Computed properties of SnPtMo2S8 (P-6m2)

This crystal was built from WTiMo2S8 (P-6m2; itself made from MoS2 by substitution) by replacing Ti by Hf, then replacing Hf by Pt, then replacing W by Sn.

Method
The DFT code relaxed the cell in rVV10, with the DFT code's soft PAW datasets, plane waves to 420 eV, Gaussian smearing of 0.1 eV. A copy was also relaxed with the hybrid HSE06+D3(BJ) and r2SCAN+D3(BJ).

Computing times, on virtual CPUs of a shared Intel Xeon server
Method | k-points | One run
rVV10 | 12×12×2 | 2.3 min on 1 CPU
r2SCAN+D3(BJ) | 12×12×2 | 1.7 min on 1 CPU
HSE06+D3(BJ) | 11×11×2 | 2.3 min on 8 CPUs
One run is the wall time to compute the 12-atom cell from scratch, at fixed geometry with those k-points, plus any analysis of its bands, orbitals and charges, which differs between methods.

The formation energy's elemental references include the S8 molecule. HSE06+D3(BJ): In tests on layered crystals, this functional made a layer's own lattice about 1% too small, and put the layers about 3% too close. HSE06+D3(BJ) tends to make a metal's bands too wide and its moments too large, so a GGA is often nearer to measurement. The density of states is a broadened average over interpolated bands, and can be 20% or more from the value at the Fermi level itself. The geometry comes from the rVV10 functional, which tends to make lattice constants too large, by up to about 3%.

Structure
The crystal is hexagonal (P-6m2). Its primitive cell in fractional coordinates:
a, b, c = 3.386, 3.386, 24.238 Å; α, β, γ = 90°, 90°, 120°
S 0.6667 0.3333 0.1842
S 0.3333 0.6667 0.0617
S 0.6667 0.3333 0.3101
S 0.3333 0.6667 0.9383
S 0.6667 0.3333 0.6899
S 0.3333 0.6667 0.5688
S 0.6667 0.3333 0.8158
S 0.3333 0.6667 0.4312
Pt 0.6667 0.3333 0
Mo 0.3333 0.6667 0.2472
Mo 0.3333 0.6667 0.7528
Sn 0.6667 0.3333 0.5

Properties
Property | rVV10 | HSE06+D3(BJ) | r2SCAN+D3(BJ)
Formation energy (eV/atom) | −0.431 | −0.473 | −0.489
Volume per atom (Å³) | 20.06 | 18.11 | 19.37
Density of states within 0.4 eV of E_F (states/eV per atom) | 0.31 | 0.18 | 0.24
Highest phonon at Γ (cm⁻¹) | 409 | n/a | 443

It has no band gap in rVV10, and the states at the Fermi level are mainly S p and Pt d. It has none in HSE06+D3(BJ) either.

Stability
At 0 K, rVV10 finds a vibration that is very soft or unstable.